Orthorhombic PrCoCdIn3 from first principles

The starting structure is that of NdNiIn4 (Cmcm), with Nd replaced by Pr, Ni replaced by Co, and the In on one of its sites replaced by Cd.

VASP relaxed the atoms and the lattice in PBE, with PBE PAW potentials (Co, Cd, In_d, Pr_3), a 520 eV cutoff, Gaussian smearing of 0.1 eV and 6×6×4 k-points along the computed cell's own vectors. The spins are collinear and spin–orbit coupling is left out, so no moment has an orbital part. An atom's moment is the part within a sphere round it, so the atoms' moments needn't add up to the cell's.

Computing times, on virtual CPUs of a shared Intel Xeon server
Method | k-points | Work | Runs | Total CPU time
PBE (VASP) | 6×6×4 | 1 cell of 12 atoms, relaxed | 6 | 12 h
A total includes any relaxation, mostly from another method's geometry, and further runs for band edges, spin states, other properties or references, whose cells and meshes can differ.

The 4f electrons of Pr are frozen in the core, as in Pr³⁺, so no computed moment includes theirs. By Hund's rules the free ion has 3.2 μB, from spin and orbit together, and a crystal's field can lower that. The PBE formation energy is against the pure elements, each relaxed by the same method, and has no fitted corrections. In a test on known compounds, such values lay typically 0.05 eV per atom from measured enthalpies, and over 0.18 in one case of ten. It doesn't show whether the crystal is stable against other compounds.

Property | Method and value
Net spin moment of the 12-atom cell, without the 4f electrons of Pr | PBE gives 0.00 μB
Formation energy | PBE gives −0.256 eV/atom
Volume | PBE gives 22.81 Å³ per atom

In PBE the state given has no atom with a moment of 0.1 μB or more, and no gap or one of under 0.1 eV. Its spins started with sizes of 2.5 μB on Co. The crystal was first relaxed from a start with parallel spins, and two other patterns of signs were then tried at that geometry. Both ended with much the same moments as the first. An order that wasn't tried may lie lower. The relaxation kept the symmetry of the atoms and their starting spins. Any distortions of under 0.02 Å were then averaged out.

The crystal is orthorhombic (Cmcm). Its 12-atom cell in POSCAR format:
PrCoCdIn3
1.0
2.1926 -8.5974 0
2.1926 8.5974 0
0 0 7.2592
Co Cd In Pr
2 2 6 2
Direct
0.2311 0.7689 0.75
0.7689 0.2311 0.25
0.0776 0.9224 0.75
0.9224 0.0776 0.25
0.5 0.5 0
0.5 0.5 0.5
0.6885 0.3115 0.9491
0.3115 0.6885 0.0509
0.6885 0.3115 0.5509
0.3115 0.6885 0.4491
0.8776 0.1224 0.75
0.1224 0.8776 0.25

Spin moments in μB, without the 4f electrons of Pr, in the same order of atoms:
PBE: 0.00 0.00 0.00 0.00 0.00 0.00 0.00 0.00 0.00 0.00 0.00 0.00